Relaxed structures: La2IrPd

Films of La2IrPd with (010) faces were cut to different thicknesses. Each has the bulk's composition, and bare surfaces. Indices refer to the conventional cell of the ordered crystal (P21/m). The in-plane lattice was held at the bulk's, and all atoms relaxed.

The (010) surface of La2IrPd (P21/m), 4.4 Å film, relaxed in PBEsol (Quantum ESPRESSO):
8
Lattice="7.8876 -0.0014 0 -2.0167 5.5238 0 0 0 15.176" pbc="T T F"
La 6.872 1.92 5.911
Pd 6.063 4.559 6.646
La 2.524 1.018 7.09
Ir 0.916 3.513 7.35
Ir 4.955 2.01 7.826
La 3.347 4.505 8.086
Pd -0.192 0.964 8.53
La -1.002 3.602 9.265

The (010) surface of La2IrPd (P21/m), 6.5 Å film, relaxed in PBEsol (Quantum ESPRESSO):
12
Lattice="7.8876 -0.0014 0 -2.0167 5.5238 0 0 0 17.3521" pbc="T T F"
La 2.968 1.306 6.531
La 6.9 1.446 6.539
Ir 0.924 3.535 6.643
Pd 4.872 3.738 6.56
Pd 1.044 1.662 8.676
Ir 4.887 1.801 8.676
La -0.955 4.248 8.676
La 2.855 4.32 8.676
Ir 0.924 3.535 10.709
La 2.968 1.306 10.821
La 6.9 1.446 10.813
Pd 4.872 3.738 10.792

The (010) surface of La2IrPd (P21/m), 8.7 Å film, relaxed in PBEsol (Quantum ESPRESSO):
16
Lattice="7.8876 -0.0014 0 -2.0167 5.5238 0 0 0 19.5281" pbc="T T F"
La 2.93 1.295 6.518
La 6.908 1.524 6.564
Pd 5.074 3.963 6.588
Ir 0.785 3.827 6.719
Ir 4.85 1.83 8.5
La 2.857 4.351 8.563
Pd 1.066 1.825 8.742
La -0.932 4.326 8.777
La 6.803 1.197 10.751
Pd 4.805 3.697 10.786
La 3.014 1.171 10.965
Ir 1.021 3.692 11.028
Ir 5.086 1.696 12.809
Pd 0.797 1.559 12.94
La -1.037 3.998 12.964
La 2.941 4.227 13.01
